Orthorhombic SrMgNi from first principles

The starting structure is that of SrAuCd (Pnma), with Au replaced by Ni, and Cd replaced by Mg.

VASP relaxed the atoms and the lattice in PBE, with PBE PAW potentials (Mg, Ni_pv, Sr_sv), a 520 eV cutoff, Gaussian smearing of 0.1 eV and 4×6×3 k-points along the computed cell's own vectors. The spins are collinear and spin–orbit coupling is left out, so no moment has an orbital part. An atom's moment is the part within a sphere round it, so the atoms' moments needn't add up to the cell's.

Computing times, on virtual CPUs of a shared Intel Xeon server
Method | k-points | Work | Runs | Total CPU time
PBE (VASP) | 4×6×3 | 1 cell of 12 atoms, relaxed | 12 | 10 h
A total includes any relaxation, mostly from another method's geometry, and further runs for band edges, spin states, other properties or references, whose cells and meshes can differ.

The PBE formation energy is against the pure elements, each relaxed by the same method, and has no fitted corrections. In a test on known compounds, such values lay typically 0.05 eV per atom from measured enthalpies, and over 0.18 in one case of ten. It doesn't show whether the crystal is stable against other compounds.

The crystal is orthorhombic, Pnma (No. 62), with a = 7.537 Å, b = 4.326 Å, c = 8.751 Å. These and the sites are of the conventional cell, and the computed one has 12 atoms.

Element | Site | Position | Spin moment in PBE (μB)
Mg | 4c | 0.1354, 1/4, 0.0573 | 0.00
Ni | 4c | 0.2808, 1/4, 0.3778 | 0.00
Sr | 4c | 0.0293, 1/4, 0.6772 | 0.00

Net spin moment of the 12-atom cell: PBE gives 0.00 μB
Formation energy: PBE gives −0.061 eV/atom
Volume: PBE gives 23.78 Å³ per atom

In PBE the state given has no atom with a moment of 0.1 μB or more, and no gap or one of under 0.1 eV. Its spins started with sizes of 1.5 μB on Ni. The crystal was first relaxed from a start with parallel spins, and two other patterns of signs were then tried at that geometry. Both ended with much the same moments as the first. An order that wasn't tried may lie lower. The relaxation kept the symmetry of the atoms and their starting spins. Any distortions of under 0.02 Å were then averaged out.